Relaxed structures from a DFT study of interstitial Al in In2O3 (Ia-3)

They can include metastable forms and reference structures, such as a clean host or a free molecule. Learned potentials proposed many of the starting structures, and made any amorphous part.

A periodic cell (AlIn32O48, charge +3), relaxed in r2SCAN:
81
Lattice="0 0 -10.1568 0 10.1568 0 10.1568 0 0" pbc="T T T"
O 3.68 1.333 -9.205
O 6.478 3.736 -9.204
O 1.411 6.428 -9.2
O 8.744 8.764 -9.168
O 6.454 1.02 -8.809
O 0.929 3.666 -8.838
O 3.7 4.095 -8.752
O 8.759 5.956 -8.789
O 6.017 6.485 -8.823
O 4.128 8.701 -8.842
O 1.339 9.223 -8.666
O 9.504 1.12 -8.633
In 5.054 2.584 -7.977
In 10.075 7.385 -7.992
In 2.203 5.07 -7.626
In 7.21 5.069 -7.626
Al 0.293 10.147 -7.622
In 3.12 10.147 -7.625
In 7.771 10.148 -7.628
In 10.074 2.753 -7.261
In 5.054 7.555 -7.275
O 1.345 0.913 -6.584
O 9.5 9.014 -6.615
O 8.76 4.182 -6.464
O 3.7 6.044 -6.499
O 4.132 1.438 -6.41
O 6.018 3.653 -6.428
O 0.928 6.471 -6.414
O 6.454 9.12 -6.446
O 8.749 1.372 -6.083
O 1.412 3.709 -6.052
O 6.479 6.403 -6.047
O 3.681 8.804 -6.046
In 2.564 2.217 -5.079
In 7.574 2.904 -5.072
In 5.045 5.077 -5.074
In 2.515 7.287 -5.075
In 0.004 5.062 -5.033
In 7.498 7.886 -4.969
In 5.061 10.148 -5.04
In 10.051 0.103 -4.846
O 6.501 1.329 -4.132
O 3.635 3.748 -4.12
O 8.722 6.418 -4.126
O 1.373 8.846 -4.108
O 3.723 0.973 -3.67
O 0.996 1.479 -3.741
O 9.164 3.64 -3.735
O 6.394 4.11 -3.66
O 1.338 6.045 -3.661
O 4.084 6.508 -3.748
O 5.984 8.724 -3.709
O 8.739 9.144 -3.654
In 5.048 2.558 -2.908
In 0.002 7.569 -2.901
In 2.875 5.068 -2.548
In 7.928 5.069 -2.548
In 2.227 10.148 -2.547
In 7.19 10.147 -2.546
In 0 2.567 -2.192
In 5.048 7.579 -2.187
O 8.739 0.992 -1.438
O 5.983 1.412 -1.387
O 1.337 4.093 -1.434
O 6.393 6.026 -1.436
O 9.164 6.498 -1.36
O 0.995 8.658 -1.353
O 3.722 9.164 -1.426
O 4.083 3.63 -1.347
O 1.374 1.292 -0.984
O 8.722 3.721 -0.971
O 3.635 6.389 -0.977
O 6.5 8.808 -0.962
In 10.053 10.035 -0.245
In 7.495 2.254 -0.132
In 0.004 5.076 -0.061
In 5.059 10.147 -0.056
In 2.516 2.852 -0.02
In 5.043 5.061 -0.021
In 7.572 7.232 -0.024
In 2.564 7.918 -0.016

A periodic cell (AlIn32O48, charge +1), relaxed in r2SCAN:
81
Lattice="0 0 -10.1568 0 10.1568 0 10.1568 0 0" pbc="T T T"
In 5.055 10.148 -10.139
O 6.491 3.732 -9.185
O 1.425 6.412 -9.163
O 8.666 8.726 -9.152
O 3.319 1.312 -9.121
Al 1.193 1.214 -8.953
O 9.421 1.287 -8.862
O 1.3 9.434 -8.878
O 1.052 3.274 -8.849
O 3.749 4.113 -8.772
O 6.059 6.503 -8.819
O 4.096 8.708 -8.792
O 6.417 0.998 -8.738
O 8.844 5.969 -8.742
In 5.052 2.553 -7.936
In 10.132 7.579 -7.947
In 2.232 5.053 -7.606
In 7.243 5.084 -7.62
In 7.965 10.15 -7.621
In 3.002 9.989 -7.462
In 5.124 7.585 -7.258
In 9.983 2.711 -7.157
O 1.311 1.052 -6.879
O 3.752 6.031 -6.513
O 6.43 9.199 -6.51
O 4.11 1.392 -6.412
O 6.029 3.647 -6.412
O 8.746 4.206 -6.423
O 0.979 6.49 -6.429
O 9.213 8.755 -6.434
O 8.711 1.372 -6.065
O 1.391 3.752 -6.051
O 6.517 6.42 -6.045
O 3.734 8.75 -5.963
In 10.147 0.024 -5.109
In 2.556 2.23 -5.111
In 5.093 5.093 -5.069
In 2.543 7.245 -5.078
In 7.623 7.967 -5.087
In 5.115 10.155 -5.054
In 7.584 2.904 -5.037
In 0 5.11 -5.043
O 1.421 8.844 -4.19
O 6.502 1.343 -4.105
O 3.649 3.751 -4.133
O 8.713 6.424 -4.11
O 3.732 0.979 -3.672
O 1 1.424 -3.749
O 9.201 3.652 -3.731
O 1.344 6.059 -3.658
O 4.118 6.517 -3.743
O 6.051 8.714 -3.739
O 8.818 9.214 -3.653
O 6.421 4.118 -3.646
In 10.142 7.6 -2.959
In 5.085 2.542 -2.919
In 2.905 5.124 -2.578
In 2.215 10.132 -2.581
In 7.204 10.142 -2.563
In 7.968 5.074 -2.538
In 10.152 2.54 -2.196
In 5.076 7.624 -2.195
O 8.731 1.008 -1.497
O 4.205 3.737 -1.415
O 1.375 4.094 -1.449
O 6.424 6.051 -1.449
O 1.01 8.663 -1.434
O 3.729 9.211 -1.409
O 5.974 1.421 -1.321
O 9.215 6.509 -1.344
O 3.653 6.43 -0.963
O 8.756 3.727 -0.949
O 6.511 8.818 -0.948
O 1.288 1.298 -0.729
In 9.816 9.812 -0.348
In 2.712 2.995 -0.177
In 7.582 2.213 -0.03
In 0.026 5.053 -0.017
In 5.109 5.117 -0.007
In 7.6 7.203 -0.021
In 2.541 7.965 -0.012

A periodic cell (AlIn32O48, charge +2, atomic moments summing to 0.7 μB), relaxed in r2SCAN:
81
Lattice="0 0 -10.1568 0 10.1568 0 10.1568 0 0" pbc="T T T"
In 5.057 10.145 -10.142
O 6.491 3.729 -9.183
O 1.422 6.412 -9.165
O 8.671 8.726 -9.159
O 3.319 1.317 -9.124
Al 1.196 1.216 -8.95
O 9.422 1.289 -8.859
O 1.303 9.434 -8.876
O 1.048 3.278 -8.844
O 3.748 4.113 -8.769
O 6.059 6.501 -8.818
O 4.095 8.711 -8.793
O 6.417 0.995 -8.74
O 8.844 5.967 -8.742
In 5.055 2.555 -7.934
In 10.128 7.576 -7.948
In 2.234 5.056 -7.603
In 7.242 5.084 -7.618
In 7.966 10.147 -7.622
In 3.01 9.996 -7.466
In 5.125 7.585 -7.258
In 9.989 2.705 -7.149
O 1.316 1.048 -6.876
O 3.753 6.032 -6.513
O 6.431 9.2 -6.511
O 4.11 1.395 -6.413
O 6.03 3.648 -6.411
O 8.749 4.2 -6.426
O 0.981 6.49 -6.432
O 9.214 8.755 -6.438
O 8.713 1.371 -6.065
O 1.394 3.751 -6.05
O 6.517 6.421 -6.045
O 3.731 8.753 -5.968
In 10.143 0.02 -5.106
In 2.558 2.232 -5.108
In 5.095 5.095 -5.068
In 2.546 7.244 -5.078
In 7.621 7.967 -5.085
In 5.114 10.155 -5.055
In 7.584 2.905 -5.036
In -0.001 5.11 -5.044
O 1.42 8.843 -4.193
O 6.5 1.344 -4.105
O 3.649 3.752 -4.132
O 8.714 6.423 -4.114
O 3.729 0.981 -3.671
O 0.998 1.422 -3.749
O 9.201 3.65 -3.73
O 1.345 6.058 -3.661
O 4.119 6.518 -3.742
O 6.048 8.716 -3.74
O 8.817 9.212 -3.653
O 6.422 4.118 -3.645
In 10.142 7.597 -2.962
In 5.086 2.545 -2.92
In 2.906 5.125 -2.578
In 2.214 10.127 -2.585
In 7.201 10.142 -2.565
In 7.968 5.076 -2.54
In 10.149 2.539 -2.196
In 5.078 7.622 -2.195
O 8.731 1.001 -1.493
O 4.2 3.734 -1.412
O 1.374 4.094 -1.447
O 6.424 6.048 -1.448
O 1.003 8.668 -1.435
O 3.725 9.213 -1.408
O 5.972 1.42 -1.321
O 9.214 6.51 -1.346
O 3.651 6.431 -0.962
O 8.757 3.724 -0.947
O 6.511 8.817 -0.949
O 1.29 1.301 -0.729
In 9.821 9.817 -0.343
In 2.707 3.004 -0.171
In 7.579 2.212 -0.033
In 0.022 5.056 -0.021
In 5.109 5.117 -0.006
In 7.598 7.2 -0.021
In 2.54 7.966 -0.015

A periodic cell (AlIn64O96, charge +3), relaxed in r2SCAN:
161
Lattice="-10.1568 -10.1568 0 -10.1568 0 -10.1568 0 -10.1568 -10.1568" pbc="T T T"
O -11.548 -11.543 -19.33
O -14.264 -13.828 -18.97
O -16.597 -16.223 -18.895
In -13.055 -15.277 -17.778
In -12.5 -10.157 -17.775
Al -9.794 -10.157 -17.773
In -15.246 -12.729 -17.442
In -10.214 -7.402 -17.391
O -10.759 -11.273 -16.788
O -16.568 -14.276 -16.656
O -8.773 -9.234 -16.726
O -16.169 -18.854 -16.554
O -14.264 -16.668 -16.574
O -13.816 -11.192 -16.598
O -18.88 -16.591 -16.193
O -13.809 -13.912 -16.212
O -11.547 -8.77 -16.219
In -12.684 -17.44 -15.242
In -20.295 -15.206 -15.194
In -15.233 -15.247 -15.235
In -17.753 -13.032 -15.23
In -7.573 -7.938 -15.23
In -12.823 -12.432 -15.105
In -10.246 -10.05 -14.998
O -13.798 -18.97 -14.258
O -16.653 -16.565 -14.265
O -11.572 -13.892 -14.281
O -8.769 -11.461 -14.264
O -13.795 -8.821 -14.282
O -11.129 -16.655 -13.883
O -16.184 -13.813 -13.895
O -14.32 -11.561 -13.863
O -9.141 -8.669 -13.899
O -11.118 -6.508 -13.899
O -13.883 -16.206 -13.816
O -18.95 -14.26 -13.799
O -8.818 -14.263 -13.819
O -11.57 -11.175 -13.841
O -6.416 -9.19 -13.822
In -15.241 -17.761 -13.061
In -10.137 -12.717 -13.029
In -17.413 -15.236 -12.696
In -12.354 -15.235 -12.697
In -7.931 -10.158 -12.678
In -2.906 -10.176 -12.712
In -13.063 -10.138 -12.68
In -12.356 -5.079 -12.696
In -10.138 -17.753 -12.363
In -5.081 -12.711 -12.355
In -15.241 -12.71 -12.333
In -10.148 -7.599 -12.336
O -11.57 -19.295 -11.551
O -8.818 -16.207 -11.573
O -13.884 -14.266 -11.576
O -16.573 -11.125 -11.57
O -6.408 -11.14 -11.583
O -11.475 -9.201 -11.619
O -8.794 -6.054 -11.593
O -11.129 -13.816 -11.511
O -19.298 -11.643 -11.493
O -9.181 -11.582 -11.506
O -4.164 -8.753 -11.53
O -14.254 -8.715 -11.504
O -6.027 -6.502 -11.497
O -11.118 -3.65 -11.494
O -11.572 -16.578 -11.112
O -16.654 -13.907 -11.127
O -6.506 -13.901 -11.124
O -13.799 -11.501 -11.135
O -3.638 -11.493 -11.111
O -8.717 -8.818 -11.133
O -11.581 -6.424 -11.138
In -2.667 -7.88 -10.289
In -7.637 -17.451 -10.16
In -15.233 -15.224 -10.157
In -10.148 -15.204 -10.165
In -12.684 -13.031 -10.151
In -17.73 -12.376 -10.163
In -7.611 -12.356 -10.153
In -15.201 -10.153 -10.186
In -10.146 -10.162 -10.158
In -5.091 -10.167 -10.172
In -12.68 -7.965 -10.16
In -7.596 -7.282 -10.162
In -10.138 -5.108 -10.198
In -12.719 -2.915 -10.178
O -8.725 -13.89 -9.182
O -11.568 -11.498 -9.183
O -16.632 -8.818 -9.206
O -6.461 -8.81 -9.182
O -13.813 -6.424 -9.208
O -3.652 -6.401 -9.18
O -8.723 -3.724 -9.199
O -9.221 -16.648 -8.821
O -14.264 -13.802 -8.819
O -16.17 -11.617 -8.839
O -6.016 -11.572 -8.811
O -3.659 -9.121 -8.795
O -11.119 -8.733 -8.831
O -9.171 -6.495 -8.825
O -11.531 -4.19 -8.779
O -11.491 -14.265 -8.729
O -8.796 -11.128 -8.735
O -13.895 -9.193 -8.733
O -6.41 -6.038 -8.736
O -8.774 -0.924 -8.666
O -0.602 -9.041 -8.602
In -15.211 -7.594 -7.981
In -10.213 -2.754 -8.002
In -10.148 -12.691 -7.948
In -5.089 -7.584 -7.949
In -7.945 -15.215 -7.626
In -17.151 -10.157 -7.618
In -12.345 -10.157 -7.618
In -7.266 -10.157 -7.618
In -7.944 -5.099 -7.609
In -2.898 -5.036 -7.614
In -10.148 -7.623 -7.288
In -5.055 -2.563 -7.255
O -13.895 -11.121 -6.503
O -8.796 -9.185 -6.5
O -11.491 -6.049 -6.507
O -1.374 -5.967 -6.457
O -6.44 -4.091 -6.498
O -9.172 -13.819 -6.41
O -11.119 -11.582 -6.405
O -6.016 -8.742 -6.425
O -4.107 -6.484 -6.422
O -9.22 -3.665 -6.415
O -6.462 -11.504 -6.053
O -11.568 -8.817 -6.053
O -8.726 -6.424 -6.053
O -3.657 -3.733 -6.027
O -6.476 -1.339 -6.029
In -12.68 -12.349 -5.075
In -10.146 -10.152 -5.078
In -5.091 -10.147 -5.063
In -7.611 -7.957 -5.082
In -2.562 -7.242 -5.057
In -10.148 -5.109 -5.071
In -5.094 -5.065 -5.069
In -7.637 -2.862 -5.074
In -5.044 -0.005 -5.05
O -8.716 -11.495 -4.102
O -6.506 -6.413 -4.112
O -1.424 -3.733 -4.098
O -6.408 -9.173 -3.652
O -9.182 -8.731 -3.729
O -6.069 -3.639 -3.741
O -4.097 -1.441 -3.731
O -11.475 -11.113 -3.617
O -3.747 -6.039 -3.647
In -10.148 -12.714 -2.899
In -5.081 -7.603 -2.881
In -7.931 -10.155 -2.557
In -7.277 -5.079 -2.539
O -3.747 -4.118 -1.431
O -6.069 -6.52 -1.338
O -8.769 -8.852 -0.972
In -10.245 -10.262 -0.237
In -5.094 -5.092 -0.009

A periodic cell (AlIn32O48, charge +3), relaxed in HSE06:
81
Lattice="0 0 -10.1568 0 10.1568 0 10.1568 0 0" pbc="T T T"
O 3.705 1.337 -9.207
O 6.459 3.738 -9.21
O 1.407 6.432 -9.205
O 8.758 8.762 -9.187
O 6.484 1.019 -8.81
O 0.926 3.671 -8.829
O 3.692 4.091 -8.752
O 8.759 5.969 -8.78
O 6.024 6.48 -8.819
O 4.133 8.701 -8.838
O 1.374 9.234 -8.672
O 9.54 1.108 -8.606
In 5.06 2.587 -7.979
In 10.086 7.397 -8.008
In 2.195 5.069 -7.626
In 7.211 5.069 -7.626
Al 0.346 10.147 -7.624
In 3.137 10.147 -7.626
In 7.804 10.146 -7.627
In 5.059 7.551 -7.273
In 10.084 2.741 -7.244
O 1.377 0.902 -6.578
O 9.54 9.028 -6.644
O 8.759 4.17 -6.472
O 3.692 6.047 -6.5
O 4.135 1.437 -6.415
O 6.025 3.658 -6.433
O 0.927 6.466 -6.423
O 6.484 9.118 -6.442
O 8.76 1.376 -6.065
O 1.407 3.705 -6.047
O 6.459 6.4 -6.042
O 3.705 8.8 -6.044
In 2.558 2.212 -5.077
In 7.578 2.895 -5.07
In 5.034 5.069 -5.076
In 2.514 7.287 -5.077
In 5.067 0 -5.044
In 10.147 5.074 -5.044
In 10.054 0.079 -4.858
In 7.46 7.877 -4.942
O 6.489 1.33 -4.122
O 3.629 3.742 -4.116
O 8.711 6.426 -4.117
O 1.374 8.833 -4.09
O 0.98 1.466 -3.75
O 3.714 0.974 -3.677
O 9.16 3.66 -3.735
O 6.392 4.101 -3.665
O 1.328 6.046 -3.668
O 4.074 6.498 -3.745
O 5.971 8.731 -3.701
O 8.729 9.142 -3.67
In 5.036 2.559 -2.911
In 10.154 7.566 -2.892
In 2.863 5.069 -2.547
In 7.923 5.069 -2.548
In 2.22 10.148 -2.547
In 7.194 10.147 -2.548
In 10.153 2.572 -2.203
In 5.036 7.578 -2.184
O 8.73 0.996 -1.424
O 5.971 1.406 -1.395
O 4.075 3.64 -1.35
O 1.327 4.091 -1.427
O 6.392 6.037 -1.43
O 9.16 6.478 -1.361
O 3.714 9.164 -1.419
O 0.98 8.672 -1.344
O 1.375 1.305 -1.004
O 8.71 3.711 -0.978
O 3.63 6.396 -0.98
O 6.489 8.808 -0.973
In 7.459 2.262 -0.154
In 10.055 10.059 -0.235
In 10.147 5.064 -0.051
In 5.066 10.137 -0.051
In 2.514 2.852 -0.018
In 5.034 5.069 -0.019
In 7.577 7.242 -0.024
In 2.558 7.925 -0.019

A periodic cell (AlIn32O48, charge +2, net moment 1 μB), relaxed in HSE06:
81
Lattice="0 0 -10.1568 0 10.1568 0 10.1568 0 0" pbc="T T T"
O 3.701 1.336 -9.209
O 6.457 3.741 -9.211
O 1.407 6.431 -9.201
O 8.753 8.759 -9.186
O 6.478 1.022 -8.809
O 0.927 3.67 -8.834
O 3.692 4.092 -8.751
O 8.758 5.962 -8.783
O 6.024 6.482 -8.821
O 4.135 8.699 -8.839
O 1.375 9.231 -8.673
O 9.544 1.104 -8.609
In 5.059 2.586 -7.979
In 10.079 7.395 -8.002
In 2.195 5.069 -7.626
In 7.21 5.069 -7.626
Al 0.351 10.146 -7.625
In 3.135 10.147 -7.626
In 7.801 10.147 -7.626
In 10.078 2.742 -7.25
In 5.059 7.552 -7.273
O 1.376 0.904 -6.58
O 9.544 9.031 -6.642
O 8.758 4.175 -6.471
O 3.692 6.047 -6.499
O 4.135 1.44 -6.413
O 6.023 3.657 -6.431
O 0.927 6.465 -6.418
O 6.479 9.117 -6.44
O 8.755 1.379 -6.064
O 1.406 3.705 -6.05
O 6.458 6.398 -6.042
O 3.702 8.802 -6.044
In 2.558 2.213 -5.081
In 7.577 2.893 -5.07
In 5.034 5.069 -5.076
In 2.513 7.291 -5.077
In 5.068 0 -5.044
In 10.148 5.073 -5.042
In 10.049 0.086 -4.855
In 7.466 7.876 -4.947
O 6.49 1.329 -4.12
O 3.629 3.743 -4.115
O 8.711 6.423 -4.116
O 1.375 8.837 -4.091
O 0.987 1.472 -3.752
O 3.717 0.976 -3.676
O 9.16 3.659 -3.736
O 6.39 4.101 -3.664
O 1.328 6.047 -3.664
O 4.073 6.498 -3.746
O 5.973 8.728 -3.703
O 8.732 9.139 -3.663
In 5.037 2.559 -2.908
In 10.154 7.567 -2.89
In 2.863 5.069 -2.547
In 7.921 5.069 -2.548
In 2.224 10.147 -2.548
In 7.197 10.147 -2.547
In 10.154 2.571 -2.206
In 5.038 7.578 -2.187
O 8.732 1 -1.43
O 5.973 1.409 -1.392
O 1.328 4.092 -1.429
O 6.39 6.036 -1.432
O 9.16 6.481 -1.359
O 3.717 9.161 -1.421
O 4.073 3.638 -1.349
O 0.987 8.666 -1.343
O 1.376 1.301 -1.006
O 8.711 3.716 -0.981
O 3.63 6.394 -0.979
O 6.49 8.809 -0.973
In 10.05 10.053 -0.239
In 7.466 2.262 -0.148
In 10.148 5.064 -0.053
In 5.067 10.138 -0.051
In 2.513 2.847 -0.018
In 5.034 5.069 -0.019
In 7.577 7.244 -0.024
In 2.557 7.924 -0.014

A periodic cell (AlIn32O48, charge +3), relaxed in DD-RSH-CAM:
81
Lattice="0 0 -10.1568 0 10.1568 0 10.1568 0 0" pbc="T T T"
O 3.716 1.341 -9.205
O 6.446 3.736 -9.212
O 1.401 6.439 -9.208
O 8.77 8.757 -9.196
O 6.499 1.017 -8.815
O 0.926 3.679 -8.819
O 3.687 4.09 -8.756
O 8.758 5.977 -8.781
O 6.027 6.474 -8.812
O 4.13 8.705 -8.834
O 1.378 9.244 -8.67
O 9.564 1.091 -8.586
In 5.061 2.587 -7.981
In 10.089 7.401 -8.016
In 2.193 5.069 -7.626
In 7.212 5.069 -7.626
Al 0.368 10.147 -7.624
In 3.15 10.147 -7.625
In 7.822 10.146 -7.627
In 5.06 7.551 -7.271
In 10.087 2.737 -7.235
O 9.563 9.045 -6.664
O 1.381 0.892 -6.581
O 8.757 4.162 -6.47
O 3.687 6.048 -6.495
O 4.131 1.433 -6.418
O 6.028 3.664 -6.439
O 0.927 6.458 -6.432
O 6.499 9.121 -6.438
O 8.772 1.38 -6.056
O 1.401 3.699 -6.045
O 6.446 6.402 -6.04
O 3.716 8.796 -6.046
In 2.555 2.211 -5.071
In 7.579 2.894 -5.07
In 5.031 5.063 -5.076
In 2.516 7.281 -5.075
In 5.068 0.002 -5.045
In 10.14 5.079 -5.048
In 10.058 0.066 -4.863
In 7.443 7.87 -4.929
O 6.479 1.334 -4.118
O 3.634 3.736 -4.112
O 8.709 6.432 -4.11
O 1.37 8.823 -4.082
O 0.975 1.451 -3.75
O 3.707 0.973 -3.684
O 9.158 3.671 -3.731
O 6.394 4.096 -3.671
O 1.325 6.047 -3.676
O 4.073 6.487 -3.739
O 5.968 8.738 -3.695
O 8.722 9.14 -3.682
In 5.032 2.558 -2.913
In 10.152 7.564 -2.888
In 2.858 5.069 -2.547
In 7.92 5.069 -2.547
In 2.216 10.148 -2.547
In 7.195 10.148 -2.548
In 10.151 2.573 -2.207
In 5.032 7.58 -2.182
O 8.722 0.998 -1.412
O 5.968 1.399 -1.401
O 4.073 3.651 -1.356
O 1.325 4.09 -1.419
O 6.395 6.041 -1.424
O 9.158 6.467 -1.364
O 3.707 9.165 -1.413
O 0.975 8.686 -1.344
O 1.371 1.315 -1.011
O 8.71 3.707 -0.984
O 3.634 6.401 -0.983
O 6.479 8.804 -0.978
In 7.441 2.269 -0.168
In 10.059 10.072 -0.231
In 5.067 10.135 -0.051
In 2.517 2.858 -0.019
In 5.031 5.075 -0.018
In 10.14 5.059 -0.046
In 7.578 7.243 -0.025
In 2.556 7.926 -0.024

A periodic cell (AlIn32O48, charge +2, net moment 1 μB), relaxed in DD-RSH-CAM:
81
Lattice="0 0 -10.1568 0 10.1568 0 10.1568 0 0" pbc="T T T"
O 3.713 1.34 -9.207
O 6.444 3.739 -9.213
O 1.401 6.438 -9.204
O 8.763 8.753 -9.195
O 6.494 1.021 -8.814
O 0.926 3.678 -8.825
O 3.686 4.091 -8.756
O 8.757 5.97 -8.784
O 6.026 6.475 -8.814
O 4.133 8.704 -8.836
O 1.381 9.239 -8.672
O 9.566 1.086 -8.587
In 5.06 2.587 -7.981
In 10.084 7.399 -8.011
In 2.191 5.069 -7.626
In 7.212 5.069 -7.626
Al 0.375 10.146 -7.626
In 3.146 10.147 -7.626
In 7.818 10.147 -7.626
In 5.059 7.551 -7.271
In 10.083 2.738 -7.241
O 9.566 9.049 -6.664
O 1.383 0.896 -6.581
O 8.756 4.167 -6.47
O 3.685 6.048 -6.494
O 4.133 1.435 -6.416
O 6.026 3.664 -6.438
O 0.926 6.456 -6.428
O 6.495 9.118 -6.435
O 8.765 1.385 -6.055
O 1.401 3.699 -6.047
O 6.445 6.399 -6.04
O 3.714 8.798 -6.046
In 2.556 2.212 -5.076
In 7.578 2.894 -5.069
In 5.032 5.065 -5.076
In 2.514 7.286 -5.076
In 5.069 0.002 -5.045
In 10.141 5.077 -5.046
In 10.053 0.073 -4.863
In 7.446 7.868 -4.931
O 6.481 1.334 -4.116
O 3.634 3.737 -4.112
O 8.71 6.427 -4.11
O 1.37 8.827 -4.084
O 0.982 1.458 -3.751
O 3.71 0.976 -3.682
O 9.158 3.669 -3.732
O 6.392 4.097 -3.67
O 1.327 6.048 -3.672
O 4.07 6.489 -3.74
O 5.969 8.735 -3.696
O 8.724 9.139 -3.675
In 5.034 2.559 -2.91
In 10.152 7.566 -2.887
In 2.86 5.069 -2.547
In 7.919 5.069 -2.548
In 2.221 10.147 -2.548
In 7.196 10.147 -2.547
In 10.152 2.573 -2.208
In 5.034 7.579 -2.185
O 8.724 1.001 -1.418
O 5.969 1.402 -1.398
O 4.07 3.648 -1.355
O 1.327 4.09 -1.421
O 6.393 6.04 -1.426
O 9.158 6.471 -1.363
O 3.71 9.16 -1.414
O 0.982 8.681 -1.344
O 1.371 1.311 -1.012
O 8.71 3.711 -0.987
O 3.635 6.4 -0.982
O 6.481 8.804 -0.977
In 7.446 2.27 -0.163
In 10.054 10.066 -0.231
In 5.069 10.136 -0.05
In 2.514 2.852 -0.018
In 5.032 5.073 -0.019
In 10.141 5.06 -0.05
In 7.578 7.244 -0.025
In 2.556 7.926 -0.02
